Relaxed structures: Mn3Ge

The amount of Ag in Mn3Ge was varied, by putting it in place of one Ge atom in cells of 24 and 16 atoms. In each cell the atoms and the lattice relaxed.

Ag substituting for Ge in Mn3Ge (P63/mmc), 16.7% Ag, spin-polarized, relaxed in PBEsol:
{"group": "R32", "cell": {"a": 8.819, "c": 12.301}, "sites": [["Ag", "3b", 0, 0, 0.5], ["Ge", "6c", 0, 0, 0.1661], ["Ge", "9d", 0, 0.3358, 0], ["Mn", "9d", 0, 0.8273, 0], ["Mn", "9e", 0, 0.5039, 0.5], ["Mn", "18f", 0.0015, 0.8265, 0.6683], ["Mn", "18f", 0.0039, 0.5106, 0.8332]]}

Ag substituting for Ge in Mn3Ge (P63/mmc), 16.7% Ag, spin-polarized, relaxed in r2SCAN (doubtful):
{"group": "R32", "cell": {"a": 9.575, "c": 13.351}, "sites": [["Ag", "3a", 0, 0, 0], ["Ge", "6c", 0, 0, 0.3341], ["Ge", "9e", 0, 0.3334, 0.5], ["Mn", "9d", 0, 0.498, 0], ["Mn", "9e", 0, 0.8366, 0.5], ["Mn", "18f", 0.0005, 0.8333, 0.8312], ["Mn", "18f", 0.0035, 0.499, 0.3321]]}

Ag substituting for Ge in Mn3Ge (P63/mmc), 16.7% Ag, spin-polarized, relaxed in HSE06 (doubtful):
{"group": "R32", "cell": {"a": 9.984, "c": 13.973}, "sites": [["Ag", "3a", 0, 0, 0], ["Ge", "6c", 0, 0, 0.3319], ["Ge", "9e", 0, 0.3321, 0.5], ["Mn", "9d", 0, 0.5007, 0], ["Mn", "9e", 0, 0.8373, 0.5], ["Mn", "18f", 0.0004, 0.8332, 0.8345], ["Mn", "18f", 0.0007, 0.4974, 0.3332]]}

Ag substituting for Ge in Mn3Ge (P63/mmc), 25% Ag, spin-polarized, relaxed in PBEsol:
{"group": "P-6m2", "cell": {"a": 5.103, "c": 8.201}, "sites": [["Ag", "1a", 0, 0, 0], ["Ge", "1b", 0, 0, 0.5], ["Ge", "2h", "1/3", "2/3", 0.2414], ["Mn", "3j", 0.5146, 0.0291, 0], ["Mn", "3k", 0.5037, 0.0074, 0.5], ["Mn", "6n", 0.3483, 0.1742, 0.2535]]}

Ag substituting for Ge in Mn3Ge (P63/mmc), 25% Ag, spin-polarized, relaxed in r2SCAN (doubtful):
{"group": "P-6m2", "cell": {"a": 5.571, "c": 8.971}, "sites": [["Ag", "1a", 0, 0, 0], ["Ge", "1b", 0, 0, 0.5], ["Ge", "2h", "1/3", "2/3", 0.253], ["Mn", "3j", 0.005, 0.5025, 0], ["Mn", "3k", 0.0047, 0.5023, 0.5], ["Mn", "6n", 0.3325, 0.1663, 0.2549]]}

Ag substituting for Ge in Mn3Ge (P63/mmc), 25% Ag, spin-polarized, relaxed in HSE06 (doubtful):
{"group": "P-6m2", "cell": {"a": 5.79, "c": 9.291}, "sites": [["Ag", "1a", 0, 0, 0], ["Ge", "1b", 0, 0, 0.5], ["Ge", "2h", "1/3", "2/3", 0.2531], ["Mn", "3j", 0.0062, 0.5031, 0], ["Mn", "3k", 0.0015, 0.5008, 0.5], ["Mn", "6n", 0.3328, 0.1664, 0.2496]]}
